Computed properties of BaCuCdF6 (C2)

BaCuCdF6 was built from BaCuCoF6 (C2) by replacing Co by Cd.

How was it computed?
Structure relaxed by PBEsol in the program Quantum ESPRESSO. Also run on that structure: the hybrid HSE06 (VASP). Relaxed separately: the machine-learned potential PET-OMat-S.

Computing times, on virtual CPUs of a shared Intel Xeon server
Method | k-points | One run
PBEsol (Quantum ESPRESSO) | 5×5×4 | 2.3 min on 8 CPUs
r2SCAN (VASP) | 5×5×4 | not given
r2SCANh (VASP) | 3×3×3 | not given
HSE06 (VASP) | 3×3×3 | not given
PET-OMat-S | n/a | under 1 s on 1 CPU
PBEsol+DMFT (w2dynamics) | 8×8×6 | not given
One run is the wall time to compute the 9-atom cell from scratch, at fixed geometry with those k-points, plus any analysis of its bands, orbitals and charges, which differs between methods. DMFT's k-points and times are for primitive cells, which can have fewer atoms, and one run covers its bands and all the iterations of its loop.

The spins were started parallel, and another order may lie lower.

What does the calculation predict?
Property | Method and value
Band gap (eV) | PBEsol gives 0.86, HSE06 gives 5.10
Formation energy (eV/atom) | PBEsol gives −2.474
Spin moment per atom (μB) | PBEsol gives 0.11, HSE06 gives 0.11
Volume per atom (Å³) | PBEsol gives 16.73, PET-OMat-S gives 17.63
Bulk modulus (GPa) | PET-OMat-S gives 45

In PBEsol the valence edge is mainly Cu d; the conduction edge is mainly Cu d and F p. TASK in the program GPAW has no result, as it didn't converge within the allowed steps. The Bethe-Salpeter method HSE06+BSE in the program VASP has no result, as its attraction between an electron and a hole came out nearly as large as the gap, or larger. Dynamical mean-field theory (PBEsol+DMFT in w2dynamics; U = 9.4 eV and J = 0.98 eV on Cu d; a static U of 12 eV on F p) describes the paramagnet at 600 K. Such results depend on U and J, and a gap is typically 0.6 eV off. The paramagnet is an insulator, whose states are 59% Cu d just below the gap and 92% just above. It has a gap of about 6.3 eV and unscreened d moments of up to 1.0 μB.

What is known of its stability?
At 0 K, PET-OMat-S finds it unstable, with imaginary vibration in a supercell of 72 atoms (down to 28i cm⁻¹).

Where are the atoms?
The crystal is monoclinic (C2). Its primitive cell in POSCAR format:
BaCuCdF6
1.0
2.9242 -4.5935 -0.0207
2.9242 4.5935 -0.0207
-0.3338 0 5.606
F Cd Cu Ba
6 1 1 1
Direct
0.6167 0.679 0.6898
0.321 0.3833 0.3102
0.9946 0.3952 0.7618
0.6048 0.0054 0.2382
0.3422 0.9933 0.6849
0.0067 0.6578 0.3151
0.6686 0.3314 0.5
0.319 0.681 0.5
0.0015 0.9985 0